Relaxed structures: HgZnSn2Sb4

The amount of Tl in HgZnSn2Sb4 was varied, by putting it in place of one Hg atom in cells of 64 and 40 atoms. In each cell the atoms and the lattice relaxed.

HgZnSn2Sb4 (I-4), relaxed in GAM (VASP):
{"group": "I-4", "cell": {"a": 6.647, "c": 13.246}, "sites": [["Hg", "2a", 0, 0, 0], ["Sb", "8g", 0.24, 0.2594, 0.629], ["Sn", "2b", 0, 0, 0.5], ["Sn", "2c", 0, 0.5, 0.25], ["Zn", "2d", 0, 0.5, 0.75]]}

HgZnSn2Sb4 (I-4), relaxed in r2SCAN+SOC (our DFT code):
{"group": "I-4", "cell": {"a": 6.422, "c": 12.843}, "sites": [["Hg", "2a", 0, 0, 0], ["Sb", "8g", 0.2343, 0.7401, 0.8711], ["Sn", "2b", 0, 0, 0.5], ["Sn", "2c", 0, 0.5, 0.25], ["Zn", "2d", 0, 0.5, 0.75]]}

HgZnSn2Sb4 (I-4), relaxed in WC (SIESTA):
{"group": "I-4", "cell": {"a": 6.423, "c": 12.901}, "sites": [["Hg", "2a", 0, 0, 0], ["Sb", "8g", 0.2331, 0.7402, 0.8711], ["Sn", "2b", 0, 0, 0.5], ["Sn", "2c", 0, 0.5, 0.25], ["Zn", "2d", 0, 0.5, 0.75]]}

Tl substituting for Hg in HgZnSn2Sb4 (I-4), 12.5% Tl, relaxed in r2SCAN (our DFT code):
{"group": "I-4", "cell": {"a": 12.89, "c": 25.752}, "sites": [["Hg", "2b", 0, 0, 0.5], ["Hg", "4f", 0, 0.5, 0.0001], ["Hg", "8g", 0.2491, 0.2492, 0.75], ["Sb", "8g", 0.1164, 0.3694, 0.5646], ["Sb", "8g", 0.1174, 0.8696, 0.5647], ["Sb", "8g", 0.1176, 0.3704, 0.0647], ["Sb", "8g", 0.1194, 0.1324, 0.6852], ["Sb", "8g", 0.1197, 0.6327, 0.6855], ["Sb", "8g", 0.1197, 0.6327, 0.1855], ["Sb", "8g", 0.1198, 0.1326, 0.1861], ["Sb", "8g", 0.1214, 0.8655, 0.0665], ["Sn", "2c", 0, 0.5, 0.25], ["Sn", "2d", 0, 0.5, 0.75], ["Sn", "4e", 0, 0, 0.2503], ["Sn", "8g", 0.0004, 0.2498, 0.3748], ["Sn", "8g", 0.0019, 0.7486, 0.8743], ["Sn", "8g", 0.2484, 0.7514, 0.499], ["Tl", "2a", 0, 0, 0], ["Zn", "8g", 0.0004, 0.7501, 0.6252], ["Zn", "8g", 0.0025, 0.2515, 0.1259]]}

Tl substituting for Hg in HgZnSn2Sb4 (I-4), 12.5% Tl, relaxed in PBEsol (our DFT code):
{"group": "I-4", "cell": {"a": 12.801, "c": 25.642}, "sites": [["Hg", "2b", 0, 0, 0.5], ["Hg", "4f", 0, 0.5, 0.5], ["Hg", "8g", 0.2491, 0.2493, 0.75], ["Sb", "8g", 0.1153, 0.3695, 0.5646], ["Sb", "8g", 0.1162, 0.8697, 0.5647], ["Sb", "8g", 0.1165, 0.3707, 0.0647], ["Sb", "8g", 0.1195, 0.1335, 0.6852], ["Sb", "8g", 0.1198, 0.6337, 0.1855], ["Sb", "8g", 0.1198, 0.6337, 0.6855], ["Sb", "8g", 0.1199, 0.1337, 0.1862], ["Sb", "8g", 0.1205, 0.8653, 0.0666], ["Sn", "2c", 0, 0.5, 0.25], ["Sn", "2d", 0, 0.5, 0.75], ["Sn", "4e", 0, 0, 0.2504], ["Sn", "8g", 0.0004, 0.2498, 0.3749], ["Sn", "8g", 0.002, 0.7486, 0.8743], ["Sn", "8g", 0.2483, 0.7514, 0.4991], ["Tl", "2a", 0, 0, 0], ["Zn", "8g", 0.0004, 0.7501, 0.6252], ["Zn", "8g", 0.0027, 0.2514, 0.1259]]}

Tl substituting for Hg in HgZnSn2Sb4 (I-4), 12.5% Tl, relaxed in GAM (VASP):
{"group": "I-4", "cell": {"a": 13.319, "c": 26.552}, "sites": [["Hg", "2b", 0, 0, 0.5], ["Hg", "4f", 0, 0.5, 0.5003], ["Hg", "8g", 0.249, 0.2493, 0.75], ["Sb", "8g", 0.1194, 0.3694, 0.5646], ["Sb", "8g", 0.1196, 0.1296, 0.6854], ["Sb", "8g", 0.12, 0.6299, 0.1856], ["Sb", "8g", 0.12, 0.6298, 0.6855], ["Sb", "8g", 0.1202, 0.1299, 0.1861], ["Sb", "8g", 0.1203, 0.8696, 0.5645], ["Sb", "8g", 0.1203, 0.3709, 0.0645], ["Sb", "8g", 0.1233, 0.8658, 0.0662], ["Sn", "2c", 0, 0.5, 0.25], ["Sn", "2d", 0, 0.5, 0.75], ["Sn", "4e", 0, 0, 0.2502], ["Sn", "8g", 0.0004, 0.2498, 0.3749], ["Sn", "8g", 0.0016, 0.7489, 0.8745], ["Sn", "8g", 0.2487, 0.7511, 0.4991], ["Tl", "2a", 0, 0, 0], ["Zn", "8g", 0.0004, 0.7503, 0.6252], ["Zn", "8g", 0.0035, 0.2523, 0.1262]]}

Tl substituting for Hg in HgZnSn2Sb4 (I-4), 12.5% Tl, relaxed in r2SCAN+SOC (our DFT code):
{"group": "I-4", "cell": {"a": 12.874, "c": 25.736}, "sites": [["Hg", "2b", 0, 0, 0.5], ["Hg", "4f", 0, 0.5, 0], ["Hg", "8g", 0.2492, 0.2493, 0.75], ["Sb", "8g", 0.116, 0.3698, 0.5645], ["Sb", "8g", 0.1169, 0.87, 0.5646], ["Sb", "8g", 0.1171, 0.3708, 0.0646], ["Sb", "8g", 0.1198, 0.1329, 0.6854], ["Sb", "8g", 0.1201, 0.6331, 0.6856], ["Sb", "8g", 0.1201, 0.633, 0.1856], ["Sb", "8g", 0.1201, 0.133, 0.1862], ["Sb", "8g", 0.1209, 0.8659, 0.0663], ["Sn", "2c", 0, 0.5, 0.25], ["Sn", "2d", 0, 0.5, 0.75], ["Sn", "4e", 0, 0, 0.2503], ["Sn", "8g", 0.0004, 0.2498, 0.3749], ["Sn", "8g", 0.0019, 0.7486, 0.8743], ["Sn", "8g", 0.2484, 0.7514, 0.4991], ["Tl", "2a", 0, 0, 0], ["Zn", "8g", 0.0004, 0.7502, 0.6252], ["Zn", "8g", 0.0025, 0.2515, 0.1259]]}

Tl substituting for Hg in HgZnSn2Sb4 (I-4), 12.5% Tl, relaxed in WC (SIESTA):
{"group": "I-4", "cell": {"a": 12.883, "c": 25.819}, "sites": [["Hg", "2b", 0, 0, 0.5], ["Hg", "4f", 0, 0.5, 0], ["Hg", "8g", 0.2493, 0.2493, 0.75], ["Sb", "8g", 0.1152, 0.3695, 0.5645], ["Sb", "8g", 0.1163, 0.87, 0.5645], ["Sb", "8g", 0.1165, 0.3709, 0.0646], ["Sb", "8g", 0.1199, 0.6338, 0.1856], ["Sb", "8g", 0.12, 0.1334, 0.6854], ["Sb", "8g", 0.12, 0.6337, 0.6857], ["Sb", "8g", 0.1202, 0.1335, 0.1862], ["Sb", "8g", 0.1212, 0.8655, 0.0665], ["Sn", "2c", 0, 0.5, 0.25], ["Sn", "2d", 0, 0.5, 0.75], ["Sn", "4e", 0, 0, 0.2504], ["Sn", "8g", 0.0005, 0.2499, 0.3748], ["Sn", "8g", 0.0021, 0.7483, 0.8743], ["Sn", "8g", 0.2482, 0.7515, 0.499], ["Tl", "2a", 0, 0, 0], ["Zn", "8g", 0.0004, 0.7503, 0.6253], ["Zn", "8g", 0.0027, 0.251, 0.1258]]}

Tl substituting for Hg in HgZnSn2Sb4 (I-4), 20% Tl, relaxed in r2SCAN (our DFT code):
{"group": "I-4", "cell": {"a": 14.428, "c": 12.901}, "sites": [["Hg", "8g", 0.099, 0.3, 0.5003], ["Sb", "8g", 0.0431, 0.156, 0.8671], ["Sb", "8g", 0.0493, 0.641, 0.1289], ["Sb", "8g", 0.0513, 0.6581, 0.63], ["Sb", "8g", 0.0581, 0.1489, 0.3712], ["Sb", "8g", 0.2423, 0.75, 0.8707], ["Sn", "2b", 0, 0, 0.5], ["Sn", "2d", 0, 0.5, 0.75], ["Sn", "8g", 0.0988, 0.7984, 0.2505], ["Sn", "8g", 0.1008, 0.3017, 0.0019], ["Tl", "2a", 0, 0, 0], ["Zn", "2c", 0, 0.5, 0.25], ["Zn", "8g", 0.1028, 0.7999, 0.7487]]}

Tl substituting for Hg in HgZnSn2Sb4 (I-4), 20% Tl, relaxed in PBEsol (our DFT code):
{"group": "I-4", "cell": {"a": 14.326, "c": 12.851}, "sites": [["Hg", "8g", 0.0989, 0.2999, 0.5004], ["Sb", "8g", 0.0421, 0.156, 0.8669], ["Sb", "8g", 0.0497, 0.6397, 0.1288], ["Sb", "8g", 0.051, 0.6593, 0.6301], ["Sb", "8g", 0.0591, 0.1492, 0.3713], ["Sb", "8g", 0.2414, 0.7495, 0.8708], ["Sn", "2b", 0, 0, 0.5], ["Sn", "2d", 0, 0.5, 0.75], ["Sn", "8g", 0.0988, 0.7983, 0.2504], ["Sn", "8g", 0.1009, 0.3018, 0.0019], ["Tl", "2a", 0, 0, 0], ["Zn", "2c", 0, 0.5, 0.25], ["Zn", "8g", 0.1029, 0.8, 0.7489]]}

Tl substituting for Hg in HgZnSn2Sb4 (I-4), 20% Tl, relaxed in GAM (VASP):
{"group": "I-4", "cell": {"a": 14.915, "c": 13.287}, "sites": [["Hg", "8g", 0.099, 0.3003, 0.5001], ["Sb", "8g", 0.0449, 0.1564, 0.8674], ["Sb", "8g", 0.0481, 0.6435, 0.1288], ["Sb", "8g", 0.0524, 0.6557, 0.6295], ["Sb", "8g", 0.0557, 0.1481, 0.3716], ["Sb", "8g", 0.2447, 0.7508, 0.8708], ["Sn", "2b", 0, 0, 0.5], ["Sn", "2d", 0, 0.5, 0.75], ["Sn", "8g", 0.0989, 0.7988, 0.2503], ["Sn", "8g", 0.1008, 0.3012, 0.0017], ["Tl", "2a", 0, 0, 0], ["Zn", "2c", 0, 0.5, 0.25], ["Zn", "8g", 0.1036, 0.7998, 0.7481]]}

Tl substituting for Hg in HgZnSn2Sb4 (I-4), 20% Tl, relaxed in r2SCAN+SOC (our DFT code):
{"group": "I-4", "cell": {"a": 14.411, "c": 12.893}, "sites": [["Hg", "8g", 0.0991, 0.2999, 0.5004], ["Sb", "8g", 0.0429, 0.1556, 0.8674], ["Sb", "8g", 0.0497, 0.6406, 0.1286], ["Sb", "8g", 0.0509, 0.6584, 0.6296], ["Sb", "8g", 0.0584, 0.1493, 0.3716], ["Sb", "8g", 0.242, 0.7497, 0.871], ["Sn", "2b", 0, 0, 0.5], ["Sn", "2d", 0, 0.5, 0.75], ["Sn", "8g", 0.0988, 0.7983, 0.2506], ["Sn", "8g", 0.1008, 0.3017, 0.0019], ["Tl", "2a", 0, 0, 0], ["Zn", "2c", 0, 0.5, 0.25], ["Zn", "8g", 0.1028, 0.7999, 0.7487]]}

Tl substituting for Hg in HgZnSn2Sb4 (I-4), 20% Tl, relaxed in WC (SIESTA):
{"group": "I-4", "cell": {"a": 14.425, "c": 12.923}, "sites": [["Hg", "8g", 0.0987, 0.2998, 0.5005], ["Sb", "8g", 0.0429, 0.1559, 0.8673], ["Sb", "8g", 0.05, 0.6398, 0.1283], ["Sb", "8g", 0.0508, 0.6592, 0.6301], ["Sb", "8g", 0.0586, 0.1495, 0.3715], ["Sb", "8g", 0.2417, 0.7493, 0.8711], ["Sn", "2b", 0, 0, 0.5], ["Sn", "2d", 0, 0.5, 0.75], ["Sn", "8g", 0.0988, 0.798, 0.2503], ["Sn", "8g", 0.101, 0.3019, 0.002], ["Tl", "2a", 0, 0, 0], ["Zn", "2c", 0, 0.5, 0.25], ["Zn", "8g", 0.1029, 0.8005, 0.7493]]}
